LiInC (P63/mmc)

LiInC was derived from LiBC (P63/mmc) by replacing B by In.

We optimised the atoms and lattice with plane-wave PBEsol in VASP, keeping the symmetry. We then ran G0W0@PBE (VASP) on the result. For comparison we relaxed it with the machine-learned potential PET-OMAD-S.

Computing times, on virtual CPUs of a shared Intel Xeon server
Method | k-points | One run
PBEsol (VASP) | 10×10×4 | not given
r2SCAN (VASP) | 10×10×4 | not given
HSE06@PBE (GPAW) | 6×6×2 | 1.7 min on 2 CPUs
G0W0@PBE (VASP) | 5×5×2 | not given
PET-OMAD-S | n/a | under 1 s on 1 CPU
One run is the wall time to compute the 6-atom cell from scratch, at fixed geometry with those k-points, plus any analysis of its bands, orbitals and charges, which differs between methods.

The cell's proportions changed by 32% as it relaxed. A machine-learned potential finds that this structure, once disturbed, distorts and gains at least 100 meV per atom. The G0W0@PBE gap is rough, as its k-mesh is coarse. The formation energy's elemental references include diamond-cubic C.

Method | Band gap (eV) | Formation energy (eV/atom) | Volume per atom (Å³) | Highest TO phonon at Γ (cm⁻¹)
PBEsol | 0.29 | 0.672 | 14.70 | 541
G0W0@PBE | 0.63 | n/a | n/a | n/a
PET-OMAD-S | n/a | 0.683 | 15.37 | 551

The PBEsol gap is so narrow that the bands may be crossed or inverted. The hybrid HSE06@PBE in the program GPAW disagrees on the band gap, giving 0.90 eV.

At 0 K, PBEsol finds it unstable against strain. In PBEsol it is unstable against its elements.

data_LiInC
_symmetry_space_group_name_H-M 'P63/mmc'
_symmetry_Int_Tables_number 194
_cell_length_a 3.745
_cell_length_b 3.745
_cell_length_c 7.26
_cell_angle_alpha 90
_cell_angle_beta 90
_cell_angle_gamma 120
loop_
_atom_site_label
_atom_site_fract_x
_atom_site_fract_y
_atom_site_fract_z
Li1 0 0 0
In1 0.3333 0.6667 0.25
C1 0.6667 0.3333 0.25